Magnetic moments of Li2MnFeF7 (Imm2)

The starting structure is that of Na2Fe2F7 (Imm2), with the Fe on one of its sites replaced by Mn, and Na replaced by Li.

Method
VASP relaxed the atoms and the lattice in PBE+U, with PBE PAW potentials (Li_sv, F, Mn_pv, Fe_pv), a 520 eV cutoff, Gaussian smearing of 0.05 eV, U = 3.9 eV on Mn d, U = 5.3 eV on Fe d and 4×4×4 k-points along the computed cell's own vectors. r2SCAN was run once at that geometry, with no U, from the same starting spins. The spins are collinear and spin–orbit coupling is left out, so no moment has an orbital part. An atom's moment is the part within a sphere round it, so the atoms' moments needn't add up to the cell's. In a test, such moments on V to Ni lay typically 0.2 to 0.4 μB from measured ordered moments. In a test, a search of spin orders like the one below ended with antiparallel spins for three in four known antiferromagnets, and with parallel ones for seven in eight ferromagnets.

Computing times, on virtual CPUs of a shared server
Method | k-points | Work | Runs | Total CPU time
PBE+U (VASP) | 4×4×4 | 1 cell of 22 atoms, relaxed | 6 | 3 h
r2SCAN (VASP) | 4×4×4 | 1 cell of 22 atoms, fixed geometry | 1 | 2.4 h
A total includes any relaxation, mostly from another method's geometry, and further runs for band edges, spin states, other properties or references, whose cells and meshes can differ.

A machine-learned potential finds that the relaxed structure, once disturbed, distorts and gains about 46 meV per atom or more. The PBE+U formation energy is against the pure elements, each relaxed by the same method but with no U on Mn or Fe. It includes the fitted corrections of Wang et al. (2021) that the Materials Project uses: −0.462 eV for each F, −1.668 eV for each Mn and −2.256 eV for each Fe. In a test on known compounds, such values lay typically 0.05 eV per atom from measured enthalpies, and over 0.18 in one case of ten. It doesn't show whether the crystal is stable against other compounds.

Structure
The crystal is orthorhombic (Imm2). Its 22-atom cell in JSON:
{"lattice_angstrom": [[-3.836, 5.4228, 3.4991], [3.836, -5.4228, 3.4991], [3.836, 5.4228, -3.4991]], "species": ["Li", "Li", "Li", "Li", "F", "F", "F", "F", "F", "F", "F", "F", "F", "F", "F", "F", "F", "F", "Mn", "Mn", "Fe", "Fe"], "fractional": [[0.8472, 0.1564, 0.6908], [0.4656, 0.1564, 0.3092], [0.3275, 0.0013, 0.6737], [0.3275, 0.6538, 0.3263], [0.5323, 0.9025, 0.6298], [0.2727, 0.9025, 0.3702], [0.2122, 0.3914, 0.4116], [0.9798, 0.8006, 0.5884], [0.9798, 0.3914, 0.1792], [0.2122, 0.8006, 0.8208], [0.5771, 0.4937, 0.6601], [0.8336, 0.917, 0.3399], [0.8336, 0.4937, 0.9166], [0.5771, 0.917, 0.0834], [0.9608, 0.9608, 0.0], [0.1523, 0.36, 0.7923], [0.5677, 0.36, 0.2077], [0.8057, 0.3057, 0.5], [0.3896, 0.6402, 0.7494], [0.8908, 0.6402, 0.2506], [0.8927, 0.6459, 0.7532], [0.8927, 0.1395, 0.2468]]}

Spin moments in μB, in the same order of atoms:
PBE+U: 0.00 0.00 0.00 0.00 0.01 0.01 −0.07 −0.07 −0.07 −0.07 −0.07 −0.07 −0.07 −0.07 −0.13 0.03 0.03 −0.10 4.64 4.64 −4.41 −4.41
r2SCAN: 0.00 0.00 0.00 0.00 0.02 0.02 −0.08 −0.08 −0.08 −0.08 −0.08 −0.08 −0.08 −0.08 −0.16 0.05 0.05 −0.12 4.53 4.53 −4.23 −4.23

Results
Net spin moment of the 22-atom cell: PBE+U gives 0.00 μB, r2SCAN gives 0.00 μB
Formation energy: PBE+U gives −2.885 eV/atom
Volume: PBE+U gives 13.23 Å³ per atom

In PBE+U the state given has antiparallel spins that cancel, and a gap at the computed k-points. Its spins started with sizes of 5 μB on Mn and 5 μB on Fe. The crystal was first relaxed from a start with parallel spins, and two other patterns of signs were then tried at that geometry. The lower lay 49 meV per atom of Fe or Mn below the first state, so it was relaxed in its turn and is the one given. The first had parallel spins, with a net moment of 20.00 μB for this cell. An order that wasn't tried may lie lower. The relaxation kept the symmetry of the atoms and their starting spins. Any distortions of under 0.02 Å were then averaged out.